BaMg5Cd2 (Immm)

BaMg5Cd2 was modelled from BaMg5Au2 (Immm) by replacing Au by Cd.

Method
The geometry is from r2SCAN (VASP, 520 eV cutoff) under symmetry constraints. Values from PBEsol (VASP) and the machine-learned potential MACE-MPA-0 follow a separate relaxation.

Computing times, on virtual CPUs of a shared Intel Xeon server
Method | k-points | One run
r2SCAN (VASP) | 9×9×9 | 6.6 min on 16 CPUs
PBEsol (VASP) | 9×9×9 | 2.7 min on 8 CPUs
MACE-MPA-0 | n/a | under 1 s on 1 CPU
One run is the wall time to compute the 8-atom cell from scratch, at fixed geometry with those k-points, plus any analysis of its bands, orbitals and charges, which differs between methods.

The density of states is a broadened average over interpolated bands, and can be 20% or more from the value at the Fermi level itself.

Structure
Orthorhombic, Immm (No. 71), with a = 4.581 Å, b = 8.465 Å, c = 11.204 Å
Mg 2d (0, 1/2, 0), 8l (0, 0.183, 0.3482)
Ba 2a (0, 0, 0)
Cd 4j (1/2, 0, 0.2467)

Properties
Formation energy (eV/atom): r2SCAN gives −0.151, PBEsol gives −0.147, MACE-MPA-0 gives −0.133
Volume per atom (Å³): r2SCAN gives 27.15, PBEsol gives 26.49, MACE-MPA-0 gives 27.59
Bulk modulus (GPa): MACE-MPA-0 gives 29
Density of states at E_F (states/eV per atom): r2SCAN gives 0.51, PBEsol gives 0.53

It has no band gap in r2SCAN, and the states at the Fermi level are mainly Cd p and Mg p.

Stability
At 0 K, MACE-MPA-0 finds no imaginary vibration in a supercell of 64 atoms.